Orthorhombic Mg2Cd2SnSiO8 from first principles

Mg2Cd2SnSiO8 was built from Mg4SnSiO8 (F-43m; itself made from Mg2SiO4 by substitution) by replacing 50% of the Mg by Cd in an ordered pattern.

How was it computed?
Structure relaxed by PBEsol in our DFT code. Also run on that structure: the hybrid HSEsol (VASP). Relaxed separately: the machine-learned potential SevenNet-0.

Computing times, on virtual CPUs of a shared Intel Xeon (Granite Rapids) server
Method | k-points | One run
PBEsol (our DFT code) | 6×6×6 | 2.9 min on 1 CPU
r2SCAN (our DFT code) | 6×6×6 | 85 s on 1 CPU
HSEsol (VASP) | 3×3×3 | not given
SevenNet-0 | n/a | under 1 s on 1 CPU
One run is the wall time to compute the 14-atom cell from scratch, at fixed geometry with those k-points, plus any analysis of its bands, orbitals and charges, which differs between methods.

Where are the atoms?
The crystal is orthorhombic (Imm2). Its primitive cell in extended XYZ format, in Å:
14
Lattice="0 4.2716 4.2716 4.3232 -0.0751 4.3467 4.3232 4.3467 -0.0751" pbc="T T T"
O 1.052 1.143 1.143
O 1.052 3.129 3.129
O 3.098 3.236 1.035
O 3.098 1.035 3.236
O 5.579 5.415 5.415
O 5.579 3.128 3.128
O 3.221 3.002 5.541
O 3.221 5.541 3.002
Cd 3.279 3.239 3.239
Cd 3.279 5.304 5.304
Mg 5.401 5.411 3.132
Mg 5.401 3.132 5.411
Si 6.521 6.407 6.407
Sn 8.581 4.272 4.272

What does the calculation predict?
Method | Band gap (eV) | Formation energy (eV/atom) | Volume per atom (Å³) | Bulk modulus (GPa)
PBEsol | 1.32 | −1.989 | 11.67 | n/a
HSEsol | 2.93 | n/a | n/a | n/a
SevenNet-0 | n/a | −1.962 | 12.11 | 130

In PBEsol the gap is direct; the valence edge is mainly O p.

What is known of its stability?
At 0 K, SevenNet-0 finds no imaginary vibration at the zone centre. Its PBEsol energy of mixing from Mg4SnSiO8 and Cd4SnSiO8 in the F-43m structure is +33 meV/atom.